ZrAuIn (Cmcm)

ZrAuIn was built from ZrAuIn (F-43m) by relaxing it anew from a structure of space group Cmcm.

The geometry is from r2SCAN (VASP, 450 eV cutoff) under symmetry constraints. Single-point runs followed with the hybrid HSE06 (VASP). Values from PBEsol (Quantum ESPRESSO) and the machine-learned potential PET-OMAD-S follow a separate relaxation.

Computing times, on virtual CPUs of a shared Intel Xeon server
Method | k-points | One run
r2SCAN (VASP) | 8×8×8 | not given
r2SCAN (GPAW) | 8×8×8 | 3.5 min on 8 CPUs
PBEsol (Quantum ESPRESSO) | 8×8×8 | not given
rSCAN (VASP) | 8×8×8 | not given
mTASK (VASP) | 8×8×8 | not given
HSE12s (VASP) | 5×5×5 | not given
HSE06 (VASP) | 8×8×8 | not given
PET-OMAD-S | n/a | under 1 s on 1 CPU
One run is the wall time to compute the 6-atom cell from scratch, at fixed geometry with those k-points, plus any analysis of its bands, orbitals and charges, which differs between methods. HSE06 (VASP) takes its exact exchange from every second k-point along each axis.

HSE06 tends to make a metal's bands too wide and its moments too large, so a GGA is often nearer to measurement. The density of states is a broadened average over interpolated bands, and can be 20% or more from the value at the Fermi level itself.

Property | r2SCAN | HSE06 | PBEsol | PET-OMAD-S
Formation energy (eV/atom) | −0.497 | n/a | −0.461 | −0.454
Volume per atom (Å³) | 20.40 | n/a | 19.84 | 19.86
Bulk modulus (GPa) | n/a | n/a | n/a | 110
Density of states at E_F (states/eV per atom) | 0.41 | 0.33 | 0.45 | n/a

It has no band gap in r2SCAN. It has none in HSE06 either.

At 0 K, PET-OMAD-S finds no imaginary vibration in a supercell of 48 atoms. In r2SCAN another structure, of space group F-43m, lies 126 meV/atom lower.

The crystal is orthorhombic (Cmcm). Its primitive cell in POSCAR format:
ZrAuIn
1.0
2.2716 -6.1006 0
2.2716 6.1006 0
0 0 4.4173
Zr In Au
2 2 2
Direct
0.9035 0.0965 0.25
0.0965 0.9035 0.75
0.5885 0.4115 0.25
0.4115 0.5885 0.75
0.2569 0.7431 0.25
0.7431 0.2569 0.75